Mg3ZnSeTe3 (R3m)

Mg3ZnSeTe3 was derived from Cd3ZnSeTe3 (R3m; itself made from Cd4SeTe3 by substitution) by replacing Cd by Mg.

Method
VASP relaxed the cell in PBE, with PBE PAW potentials (Mg, Zn, Se, Te), a 450 eV cutoff, Gaussian smearing of 0.02 eV. A copy was also relaxed with the machine-learned potential PET-MAD-S 1.6.

Computing times, on virtual CPUs of a shared server
Method | k-points | One run
PBE (VASP) | 7×7×7 | 3.6 min on 1 CPU
PET-MAD-S 1.6 | n/a | under 1 s on 1 CPU
One run is the wall time to compute the 8-atom cell from scratch, at fixed geometry with those k-points, plus any analysis of its bands, orbitals and charges, which differs between methods.

Spin-orbit coupling is left out of the properties listed below, though the crystal holds Te.

Structure
The crystal is trigonal (R3m). Its primitive cell in extended XYZ format, in Å:
8
Lattice="-4.4487 0 0 -2.2244 -3.8527 0 2.2244 1.2842 14.6127" pbc="T T T"
Zn -4.449 -2.568 14.426
Se -4.449 -2.568 11.933
Mg 0 0 11.225
Mg -2.224 -1.284 7.365
Mg -4.449 -2.568 3.51
Te 0 0 8.407
Te -2.224 -1.284 4.551
Te -4.449 -2.568 0.688

Zn has 1 Se at 2.49 and 3 Te at 2.71 Å.

Stability
At 0 K, PET-MAD-S 1.6 finds no imaginary vibration in a supercell of 32 atoms.

Properties
Property | PBE | PET-MAD-S 1.6
Band gap (eV) | 1.68 | n/a
Formation energy (eV/atom) | −0.840 | −1.031
Volume per atom (Å³) | 31.31 | 30.50
Bulk modulus (GPa) | n/a | 40
Harmonic-mean electron mass (m_e) | 0.145 | n/a
Harmonic-mean hole mass (m_e) | 0.32 | n/a

In PBE the gap is direct; the valence edge is mainly Te p.